Relaxed structures: Fe2Co2PtNi

Films of Fe2Co2PtNi with (10-10) faces were cut to different thicknesses. Each has the bulk's composition, and bare surfaces. The in-plane lattice was held at the bulk's, and all atoms relaxed.

Fe2Co2PtNi (P-3m1), spin-polarized, relaxed in PBEsol:
{"group": "P-3m1", "cell": {"a": 4.034, "c": 4.955}, "sites": [["Co", "2d", "1/3", "2/3", 0.2913], ["Fe", "2d", "1/3", "2/3", 0.774], ["Ni", "1b", 0, 0, 0.5], ["Pt", "1a", 0, 0, 0]]}

The (10-10) surface of Fe2Co2PtNi (P-3m1), 3.5 Å film, spin-polarized, relaxed in PBEsol:
6
Lattice="4.0341 0 0 0 4.9549 0 0 0 15.3291" pbc="T T F"
Co 0 1.224 6.576
Fe 0 3.614 6.583
Pt 2.017 0 7.665
Ni 2.017 2.477 7.665
Fe 0 1.341 8.746
Co 0 3.731 8.753

The (10-10) surface of Fe2Co2PtNi (P-3m1), 7.0 Å film, spin-polarized, relaxed in PBEsol:
12
Lattice="4.0341 0 0 0 4.9549 0 0 0 18.8228" pbc="T T F"
Fe 0 4.197 6.882
Co 0 1.876 6.97
Pt 2.017 0.567 7.44
Ni 2.017 3.033 7.573
Co 0 3.14 9.047
Fe 0 0.68 9.118
Fe 2.017 4.275 9.705
Co 2.017 1.815 9.776
Ni 0 1.922 11.25
Pt 0 4.387 11.383
Fe 2.017 0.758 11.94
Co 2.017 3.079 11.853

The (10-10) surface of Fe2Co2PtNi (P-3m1), 10.5 Å film, spin-polarized, relaxed in PBEsol:
18
Lattice="4.0341 0 0 0 4.9549 0 0 0 22.3164" pbc="T T F"
Co 0 1.212 6.623
Fe 0 3.595 6.593
Pt 2.017 4.858 7.543
Ni 2.017 2.374 7.607
Fe 0 1.041 8.849
Co 0 3.428 8.853
Co 2.017 1.507 10.001
Fe 2.017 3.902 9.969
Pt 0 0 11.158
Ni 0 2.477 11.158
Fe 2.017 1.053 12.347
Co 2.017 3.448 12.316
Co 0 1.527 13.464
Fe 0 3.914 13.467
Ni 2.017 2.581 14.709
Pt 2.017 0.097 14.773
Fe 0 1.36 15.724
Co 0 3.743 15.693

The (10-10) surface of Fe2Co2PtNi (P-3m1), 14.0 Å film, spin-polarized, relaxed in PBEsol:
24
Lattice="4.0341 0 0 0 4.9549 0 0 0 25.8101" pbc="T T F"
Co 0 1.007 6.589
Fe 0 3.357 6.629
Pt 2.017 4.688 7.429
Ni 2.017 2.203 7.585
Fe 0 0.956 8.833
Co 0 3.345 8.919
Fe 2.017 4.118 9.919
Co 2.017 1.708 10.002
Pt 0 0.06 11.217
Ni 0 2.526 11.285
Co 2.017 3.636 12.244
Fe 2.017 1.241 12.325
Fe 0 3.714 13.485
Co 0 1.319 13.566
Ni 2.017 2.429 14.525
Pt 2.017 4.895 14.593
Co 0 3.247 15.808
Fe 0 0.837 15.891
Co 2.017 1.61 16.892
Fe 2.017 3.999 16.977
Ni 0 2.752 18.225
Pt 0 0.267 18.381
Fe 2.017 1.598 19.181
Co 2.017 3.948 19.221
